Computed properties of ZrNbMo2N4 (P2/m)

The starting structure is that of MoN (P6_3/mmc), with 1/4 of the Mo replaced by Nb and 1/4 of the Mo replaced by Zr in one ordered arrangement.

Method
The DFT code relaxed the cell in PBEsol, with the DFT code's soft PAW datasets, plane waves to 420 eV, Gaussian smearing of 0.1 eV. A copy was also relaxed with the machine-learned potential PET-OMat-S and r2SCAN.

Computing times, on virtual CPUs of a shared Intel Xeon (Granite Rapids) server
Method | k-points | One run
PBEsol | 7×12×6 | 1.8 min on 1 CPU
r2SCAN | 7×12×6 | 2 min on 1 CPU
PET-OMat-S | n/a | under 1 s on 1 CPU
One run is the wall time to compute the 8-atom cell from scratch, at fixed geometry with those k-points, plus any analysis of its bands, orbitals and charges, which differs between methods.

A machine-learned potential finds that this structure, once disturbed, distorts and gains at least 12 meV per atom. The density of states is a broadened average over interpolated bands, and can be 20% or more from the value at the Fermi level itself.

Structure
The crystal is monoclinic (P2/m). Its primitive cell in POSCAR format:
ZrNbMo2N4
1.0
5.0242 0 0
0 2.8981 0
-0.0045 0 5.7662
N Zr Nb Mo
4 1 1 2
Direct
0.8285 0.5 0.2612
0.1715 0.5 0.7388
0.3377 0 0.2583
0.6623 0 0.7417
0 0 0
0.5 0.5 0
0 0 0.5
0.5 0.5 0.5

Stability
At 0 K, PBEsol finds it unstable, with imaginary vibration at the zone centre (down to 51i cm⁻¹).

Properties
Property | Method and value
Formation energy (eV/atom) | PBEsol gives −0.958, PET-OMat-S gives −0.792, r2SCAN gives −0.885
Volume per atom (Å³) | PBEsol gives 10.50, PET-OMat-S gives 10.88, r2SCAN gives 10.71
Bulk modulus (GPa) | PBEsol gives 329, PET-OMat-S gives 291
Density of states at E_F (states/eV per atom) | PBEsol gives 0.32, r2SCAN gives 0.31
Shear modulus (GPa) | PBEsol gives 217, PET-OMat-S gives 175
Highest phonon at Γ (cm⁻¹) | PBEsol gives 608, PET-OMat-S gives 565

It has no band gap in PBEsol.